Relaxed structures: PdAuSn2

Films of PdAuSn2 with (10-10) faces were cut to different thicknesses. Each has the bulk's composition, and bare surfaces. The in-plane lattice was held at the bulk's, and all atoms relaxed.

PdAuSn2 (P-3m1), relaxed in PBE (VASP):
{"group": "P-3m1", "cell": {"a": 4.227, "c": 5.705}, "sites": [["Au", "1b", 0, 0, 0.5], ["Pd", "1a", 0, 0, 0], ["Sn", "2d", "1/3", "2/3", 0.2348]]}

The (10-10) surface of PdAuSn2 (P-3m1), 3.7 Å film, relaxed in PBE (VASP):
4
Lattice="4.2272 0 0 0 5.7046 0 0 0 15.4406" pbc="T T F"
Sn 0 1.347 6.746
Pd 2.114 0 7.72
Au 2.114 2.852 7.72
Sn 0 4.357 8.694

The (10-10) surface of PdAuSn2 (P-3m1), 7.3 Å film, relaxed in PBE (VASP):
8
Lattice="4.2272 0 0 0 5.7046 0 0 0 19.1015" pbc="T T F"
Sn 0 1.442 6.759
Pd 2.114 0.101 7.791
Au 2.114 2.92 7.886
Sn 0 4.454 8.801
Sn 2.114 1.25 10.3
Au 0 2.785 11.216
Pd 0 5.603 11.31
Sn 2.114 4.262 12.342

The (10-10) surface of PdAuSn2 (P-3m1), 11.0 Å film, relaxed in PBE (VASP):
12
Lattice="4.2272 0 0 0 5.7046 0 0 0 22.7624" pbc="T T F"
Sn 0 1.446 6.675
Pd 2.114 0.088 7.765
Au 2.114 2.946 7.82
Sn 0 4.434 8.9
Sn 2.114 1.325 10.198
Pd 0 0 11.381
Au 0 2.852 11.381
Sn 2.114 4.38 12.565
Sn 0 1.271 13.863
Au 2.114 2.758 14.942
Pd 2.114 5.617 14.997
Sn 0 4.259 16.087

The (10-10) surface of PdAuSn2 (P-3m1), 14.6 Å film, relaxed in PBE (VASP):
16
Lattice="4.2272 0 0 0 5.7046 0 0 0 26.4233" pbc="T T F"
Sn 0 1.327 6.651
Pd 2.114 0.005 7.764
Au 2.114 2.851 7.791
Sn 0 4.357 8.88
Sn 2.114 1.242 10.194
Au 0 2.842 11.315
Pd 0 5.645 11.441
Sn 2.114 4.306 12.654
Sn 0 1.398 13.769
Pd 2.114 0.06 14.982
Au 2.114 2.862 15.108
Sn 0 4.463 16.229
Sn 2.114 1.347 17.543
Au 0 2.854 18.632
Pd 0 5.7 18.66
Sn 2.114 4.377 19.772
